Orthorhombic Sr3Zn4 from first principles

Sr3Zn4 was built from Sr3Ga4 (Immm) by replacing Ga by Zn.

Method
The geometry is from r2SCAN (500 eV cutoff) under symmetry constraints. Values from the hybrid HSE06, PBEsol and the machine-learned potential PET-OMAD-S follow a separate relaxation.

Computing times, on virtual CPUs of a shared AMD EPYC server
Method | k-points | One run
r2SCAN | 9×9×9 | 2 min on 1 CPU
PBEsol | 9×9×9 | 70 s on 1 CPU
HSE06 | 7×7×7 | 43 s on 8 CPUs
PET-OMAD-S | n/a | under 1 s on 1 CPU
One run is the wall time to compute the 7-atom cell from scratch, at fixed geometry with those k-points, plus any analysis of its bands, orbitals and charges, which differs between methods.

HSE06 tends to make a metal's bands too wide and its moments too large, so a GGA is often nearer to measurement. The density of states is a broadened average over interpolated bands, and can be 20% or more from the value at the Fermi level itself.

Structure
The crystal is orthorhombic (Immm). Its primitive cell in POSCAR format:
Sr3Zn4
1.0
-4.5621 0 0
0 4.3985 0
2.281 -2.1993 -10.0175
Zn Sr
4 3
Direct
0.5639 0.5639 0.1278
0.4361 0.4361 0.8722
0.1295 0.6295 0.2589
0.8705 0.3705 0.7411
0 0 0
0.3169 0.8169 0.6338
0.6831 0.1831 0.3662

Properties
Property | Method and value
Formation energy (eV/atom) | r2SCAN gives −0.216, HSE06 gives −0.177, PBEsol gives −0.178, PET-OMAD-S gives −0.177
Volume per atom (Å³) | r2SCAN gives 28.72, HSE06 gives 30.11, PBEsol gives 27.50, PET-OMAD-S gives 27.69
Bulk modulus (GPa) | HSE06 gives 26, PBEsol gives 30, PET-OMAD-S gives 27
Density of states at E_F (states/eV per atom) | r2SCAN gives 0.83, HSE06 gives 0.72, PBEsol gives 0.84
Shear modulus (GPa) | PBEsol gives 12, PET-OMAD-S gives 12
Debye temperature from elasticity (K) | PBEsol gives 181, PET-OMAD-S gives 182
Highest phonon at Γ (cm⁻¹) | r2SCAN gives 156, HSE06 gives 150, PBEsol gives 163, PET-OMAD-S gives 163

It has no band gap in r2SCAN, and the states at the Fermi level are mainly Zn p and Sr d. It has none in HSE06 either.

Stability
At 0 K, r2SCAN finds no imaginary vibration at the zone centre.